Relaxed structures: Mg3ZnS2Se2

A uniaxial stress strained Mg3ZnS2Se2 along [100]. Positive strain is tensile. Indices refer to the conventional cell of the ordered crystal (I4/mmm). On the tetragonal axes of the simpler crystal in which Zn and Mg aren't told apart, [100] is of the type <110>. The atoms and the rest of the lattice relaxed, so that the only stress is the imposed one.

Mg3ZnS2Se2 (I4/mmm), +0.75% uniaxial strain along [100], relaxed in PBE (VASP):
{"group": "Immm", "cell": {"a": 5.317, "b": 5.367, "c": 10.713}, "sites": [["Mg", "2c", 0, 0, 0.5], ["Mg", "4j", 0, 0.5, 0.25], ["S", "4i", 0, 0, 0.247], ["Se", "2b", 0, 0.5, 0.5], ["Se", "2d", 0, 0.5, 0], ["Zn", "2a", 0, 0, 0]]}

Mg3ZnS2Se2 (I4/mmm), +1.5% uniaxial strain along [100], relaxed in PBE (VASP):
{"group": "Immm", "cell": {"a": 5.308, "b": 5.407, "c": 10.694}, "sites": [["Mg", "2c", 0, 0, 0.5], ["Mg", "4j", 0, 0.5, 0.2499], ["S", "4i", 0, 0, 0.2468], ["Se", "2b", 0, 0.5, 0.5], ["Se", "2d", 0, 0.5, 0], ["Zn", "2a", 0, 0, 0]]}

Mg3ZnS2Se2 (I4/mmm), +2.25% uniaxial strain along [100], relaxed in PBE (VASP):
{"group": "Immm", "cell": {"a": 5.299, "b": 5.447, "c": 10.675}, "sites": [["Mg", "2c", 0, 0, 0.5], ["Mg", "4j", 0, 0.5, 0.2499], ["S", "4i", 0, 0, 0.2467], ["Se", "2b", 0, 0.5, 0.5], ["Se", "2d", 0, 0.5, 0], ["Zn", "2a", 0, 0, 0]]}

Mg3ZnS2Se2 (I4/mmm), +2.25% uniaxial strain along [100], other dimensions held, relaxed in PBE (VASP):
{"group": "Immm", "cell": {"a": 5.327, "b": 5.447, "c": 10.734}, "sites": [["Mg", "2c", 0, 0, 0.5], ["Mg", "4j", 0, 0.5, 0.2499], ["S", "4i", 0, 0, 0.2467], ["Se", "2b", 0, 0.5, 0.5], ["Se", "2d", 0, 0.5, 0], ["Zn", "2a", 0, 0, 0]]}
